Relaxed structures: Ga5NPAs3

In Ga5NPAs3, one N atom in 5 was replaced by C or S. All runs used one cell of 50 atoms, in which the atoms and the lattice relaxed.

Ga5NPAs3 (Imm2), relaxed in r2SCAN:
{"group": "Imm2", "cell": {"a": 3.824, "b": 3.824, "c": 26.737}, "sites": [["As", "2b", 0, 0.5, 0.1479], ["As", "2b", 0, 0.5, 0.3601], ["As", "2b", 0, 0.5, 0.5385], ["Ga", "2a", 0, 0, 0.2029], ["Ga", "2a", 0, 0, 0.4147], ["Ga", "2a", 0, 0, 0.593], ["Ga", "2a", 0, 0, 0.8056], ["Ga", "2a", 0, 0, 0.9839], ["N", "2b", 0, 0.5, 0.9493], ["P", "2b", 0, 0.5, 0.7542]]}

Ga5NPAs3 (Imm2), relaxed in r2SCAN+D3(BJ):
{"group": "Imm2", "cell": {"a": 3.807, "b": 3.808, "c": 26.603}, "sites": [["As", "2b", 0, 0.5, 0.1479], ["As", "2b", 0, 0.5, 0.3602], ["As", "2b", 0, 0.5, 0.5384], ["Ga", "2a", 0, 0, 0.2029], ["Ga", "2a", 0, 0, 0.4148], ["Ga", "2a", 0, 0, 0.5929], ["Ga", "2a", 0, 0, 0.8056], ["Ga", "2a", 0, 0, 0.9837], ["N", "2b", 0, 0.5, 0.9493], ["P", "2b", 0, 0.5, 0.7542]]}

C substituting for N in Ga5NPAs3 (Imm2), 1 in 5, relaxed in r2SCAN:
50
Lattice="-7.6272 3.8146 0 -3.814 -7.63 0 5.7206 1.9077 13.4671" pbc="T T T"
As -5.721 -3.815 1.047
As -9.534 -3.799 1.059
As -1.907 -3.832 1.059
As -5.724 -0.017 1.057
As -1.904 0.017 1.057
Ga -5.731 -5.717 2.515
Ga -9.534 -1.908 2.525
Ga -5.71 -1.913 2.515
Ga -1.908 -1.907 2.493
Ga -5.719 1.907 2.493
As -3.821 -5.72 3.994
As -7.621 -1.91 3.994
As -3.805 -1.911 3.993
As 0 -1.907 3.978
As -3.822 1.911 3.993
Ga -3.817 -3.814 5.476
Ga 0.001 -3.812 5.463
Ga -3.814 0 5.47
Ga -0.001 -0.003 5.463
Ga -3.81 3.813 5.476
P -1.905 -3.809 6.838
P -5.724 -0.007 6.84
P -1.903 0.007 6.84
P 1.905 -0.006 6.838
P -5.721 -3.815 6.854
Ga -5.721 -1.906 8.24
Ga -1.903 -1.898 8.22
Ga 1.903 -1.917 8.22
Ga -1.906 1.906 8.24
Ga 1.907 1.908 8.209
As -0.017 -5.723 9.678
As -3.798 -1.911 9.679
As 0 -1.907 9.69
As -3.829 1.911 9.679
As 0.017 1.908 9.678
Ga -0.004 -3.821 11.165
Ga -3.814 0 11.155
Ga 0.004 0.006 11.165
Ga 3.832 0.001 11.173
Ga -0.018 3.814 11.173
N -1.894 -3.815 12.099
N 1.907 -3.802 12.102
N -1.907 -0.013 12.102
N 1.894 0 12.099
C -1.907 3.815 12.101
Ga -5.719 -1.924 13.023
Ga -1.913 -1.904 13.03
Ga 1.913 -1.911 13.03
Ga -1.908 1.924 13.023
Ga 1.907 1.908 13.039

C substituting for N in Ga5NPAs3 (Imm2), 1 in 5, relaxed in PBEsol:
50
Lattice="-7.6107 3.8074 0 -3.8061 -7.6163 0 5.7084 1.9044 13.4527" pbc="T T T"
As -5.709 -3.808 1.041
As -9.516 -3.79 1.054
As -1.901 -3.827 1.054
As -5.714 -0.019 1.051
As -1.897 0.019 1.051
Ga -5.721 -5.707 2.51
Ga -9.514 -1.905 2.523
Ga -5.696 -1.91 2.51
Ga -1.905 -1.904 2.485
Ga -5.706 1.903 2.485
As -3.814 -5.709 3.992
As -7.603 -1.908 3.992
As -3.796 -1.908 3.99
As 0 -1.904 3.972
As -3.815 1.907 3.99
Ga -3.809 -3.806 5.475
Ga 0.001 -3.805 5.46
Ga -3.805 0 5.468
Ga -0.001 -0.003 5.46
Ga -3.802 3.806 5.475
P -1.901 -3.801 6.833
P -5.712 -0.009 6.835
P -1.899 0.008 6.835
P 1.9 -0.007 6.833
P -5.709 -3.808 6.852
Ga -5.709 -1.903 8.235
Ga -1.898 -1.894 8.211
Ga 1.898 -1.914 8.211
Ga -1.902 1.902 8.235
Ga 1.903 1.904 8.199
As -0.019 -5.715 9.671
As -3.788 -1.91 9.673
As 0 -1.904 9.684
As -3.822 1.909 9.673
As 0.019 1.907 9.671
Ga -3.805 0 11.149
Ga -0.004 -3.815 11.16
Ga 0.004 0.007 11.16
Ga 3.826 0.002 11.17
Ga -0.02 3.807 11.17
N -1.893 -3.808 12.086
N 1.903 -3.798 12.088
N -1.903 -0.01 12.088
N 1.893 0 12.086
C -1.902 3.808 12.087
Ga -5.707 -1.923 12.997
Ga -1.91 -1.9 13.005
Ga 1.91 -1.908 13.005
Ga -1.904 1.922 12.997
Ga 1.903 1.904 13.016

C substituting for N in Ga5NPAs3 (Imm2), 1 in 5, relaxed in r2SCAN+D3(BJ):
50
Lattice="-7.5933 3.7977 0 -3.7971 -7.5963 0 5.6952 1.8993 13.4019" pbc="T T T"
As -5.695 -3.798 1.039
As -9.492 -3.781 1.052
As -1.898 -3.816 1.052
As -5.698 -0.018 1.05
As -1.895 0.017 1.05
Ga -5.706 -5.692 2.502
Ga -9.492 -1.899 2.513
Ga -5.684 -1.905 2.502
Ga -1.9 -1.899 2.479
Ga -5.694 1.898 2.479
As -3.804 -5.695 3.975
As -7.587 -1.902 3.975
As -3.788 -1.903 3.973
As 0 -1.899 3.958
As -3.806 1.902 3.973
Ga -3.8 -3.797 5.45
Ga 0.001 -3.795 5.437
Ga -3.797 0 5.444
Ga -0.001 -0.003 5.437
Ga -3.793 3.796 5.45
P -5.695 -3.798 6.822
P -1.897 -3.792 6.805
P -5.699 -0.008 6.808
P -1.895 0.007 6.808
P 1.897 -0.006 6.805
Ga -5.696 -1.898 8.202
Ga -1.894 -1.89 8.18
Ga 1.894 -1.908 8.18
Ga -1.898 1.898 8.202
Ga 1.898 1.899 8.169
As -0.018 -5.699 9.633
As -3.78 -1.903 9.634
As 0 -1.899 9.645
As -3.813 1.902 9.634
As 0.018 1.901 9.633
Ga -0.003 -3.805 11.114
Ga -3.797 0 11.104
Ga 0.003 0.007 11.114
Ga 3.813 0.002 11.123
Ga -0.016 3.797 11.123
N -1.886 -3.798 12.041
N 1.899 -3.786 12.044
N -1.899 -0.012 12.044
N 1.886 0 12.041
C -1.898 3.798 12.043
Ga -5.694 -1.914 12.956
Ga -1.905 -1.896 12.963
Ga 1.905 -1.902 12.963
Ga -1.9 1.913 12.956
Ga 1.898 1.899 12.973

S substituting for N in Ga5NPAs3 (Imm2), 1 in 5, relaxed in r2SCAN:
50
Lattice="-7.7302 3.8664 0 -3.8651 -7.7328 0 5.7976 1.9332 13.4204" pbc="T T T"
As -5.798 -3.866 1.078
As -1.96 -3.888 1.068
As -9.635 -3.845 1.068
As -5.777 -0.024 1.071
As -1.953 0.024 1.071
Ga -5.829 -5.792 2.539
Ga -9.663 -1.933 2.548
Ga -5.766 -1.941 2.539
Ga -1.893 -1.935 2.5
Ga -5.838 1.935 2.5
As -3.878 -5.807 3.986
As -7.718 -1.926 3.986
As -3.829 -1.934 3.977
As 0 -1.933 4
As -3.901 1.934 3.977
Ga -3.858 -3.866 5.437
Ga -3.865 0 5.446
Ga -3.872 3.866 5.437
Ga -0.001 -3.875 5.456
Ga 0.001 0.009 5.456
P -5.798 -3.866 6.796
P -1.941 -3.856 6.808
P -5.8 -0.032 6.816
P -1.931 0.032 6.816
P 1.941 -0.01 6.808
Ga -5.8 -1.97 8.195
Ga 1.926 -1.962 8.159
Ga -1.926 -1.904 8.159
Ga 1.933 1.933 8.152
Ga -1.93 1.97 8.195
As -0.02 -5.772 9.632
As -3.843 -1.913 9.628
As 0 -1.933 9.621
As -3.887 1.913 9.628
As 0.02 1.906 9.632
Ga -3.485 -3.869 10.982
Ga 3.485 0.003 10.982
Ga 0.047 -3.841 11.113
Ga -3.865 0 11.121
Ga -0.047 -0.025 11.113
N -1.813 -3.869 12.062
N 1.936 -3.745 12.055
N -1.936 -0.121 12.055
N 1.813 0.003 12.062
S -1.933 3.866 12.062
Ga -1.907 -1.981 13.003
Ga 1.907 -1.885 13.003
Ga 1.933 1.933 12.995
Ga 1.935 -5.416 13.136
Ga -1.935 1.55 13.136

S substituting for N in Ga5NPAs3 (Imm2), 1 in 5, relaxed in PBEsol:
50
Lattice="-7.7191 3.8609 0 -3.8596 -7.722 0 5.7894 1.9305 13.3885" pbc="T T T"
As -5.789 -3.861 1.072
As -1.961 -3.88 1.058
As -9.618 -3.842 1.058
As -5.767 -0.021 1.062
As -1.952 0.021 1.062
Ga -5.822 -5.787 2.529
Ga -9.649 -1.931 2.536
Ga -5.757 -1.935 2.529
Ga -1.885 -1.932 2.491
Ga -5.834 1.932 2.491
As -3.872 -5.801 3.974
As -7.707 -1.921 3.974
As -3.821 -1.931 3.966
As 0 -1.93 3.997
As -3.899 1.931 3.966
Ga -3.851 -3.861 5.424
Ga -3.86 0 5.436
Ga -3.868 3.861 5.424
Ga -0.001 -3.872 5.45
Ga 0.001 0.011 5.45
P -5.789 -3.861 6.776
P -1.94 -3.851 6.796
P -5.79 -0.034 6.803
P -1.929 0.034 6.803
P 1.94 -0.01 6.796
Ga 1.926 -1.96 8.142
Ga -1.926 -1.901 8.142
Ga 1.93 1.931 8.138
Ga -5.792 -1.971 8.175
Ga -1.927 1.971 8.175
As -0.017 -5.761 9.614
As -3.841 -1.909 9.61
As 0 -1.93 9.599
As -3.878 1.909 9.61
As 0.017 1.9 9.614
Ga -3.482 -3.865 10.962
Ga 3.482 0.004 10.962
Ga 0.052 -3.833 11.095
Ga -3.86 0 11.106
Ga -0.052 -0.028 11.095
N -1.805 -3.867 12.035
N 1.936 -3.734 12.022
N -1.936 -0.127 12.022
N 1.805 0.006 12.035
S -1.93 3.861 12.034
Ga -1.902 -1.983 12.962
Ga 1.902 -1.878 12.962
Ga 1.93 1.931 12.95
Ga 1.933 -5.409 13.097
Ga -1.933 1.548 13.097

S substituting for N in Ga5NPAs3 (Imm2), 1 in 5, relaxed in r2SCAN+D3(BJ):
50
Lattice="-7.696 3.8493 0 -3.848 -7.6986 0 5.772 1.9247 13.3504" pbc="T T T"
As -1.952 -3.869 1.06
As -9.592 -3.83 1.06
As -5.772 -3.849 1.071
As -5.752 -0.023 1.063
As -1.944 0.023 1.063
Ga -5.804 -5.768 2.524
Ga -9.62 -1.925 2.532
Ga -5.741 -1.931 2.524
Ga -1.883 -1.926 2.486
Ga -5.813 1.926 2.486
As -3.86 -5.782 3.964
As -7.684 -1.916 3.964
As -3.811 -1.925 3.956
As 0 -1.925 3.98
As -3.885 1.925 3.956
Ga -0.001 -3.858 5.429
Ga -3.841 -3.849 5.408
Ga -3.848 0 5.418
Ga 0.001 0.009 5.429
Ga -3.856 3.849 5.408
P -5.772 -3.849 6.759
P -1.933 -3.839 6.774
P -5.774 -0.033 6.781
P -1.923 0.033 6.781
P 1.933 -0.01 6.774
Ga 1.919 -1.954 8.118
Ga -1.919 -1.896 8.118
Ga 1.924 1.925 8.112
Ga -5.774 -1.963 8.152
Ga -1.922 1.963 8.152
As -0.018 -5.746 9.584
As -3.828 -1.905 9.58
As 0 -1.925 9.571
As -3.868 1.905 9.58
As 0.018 1.897 9.584
Ga -3.472 -3.853 10.929
Ga 3.472 0.003 10.929
Ga 0.051 -3.824 11.058
Ga -3.848 0 11.066
Ga -0.051 -0.026 11.058
N -1.801 -3.855 12.001
N 1.931 -3.725 11.99
N -1.931 -0.124 11.99
N 1.801 0.006 12.001
S -1.924 3.849 11.999
Ga -1.899 -1.976 12.932
Ga 1.899 -1.873 12.932
Ga 1.924 1.925 12.923
Ga 1.927 -5.395 13.063
Ga -1.927 1.546 13.063
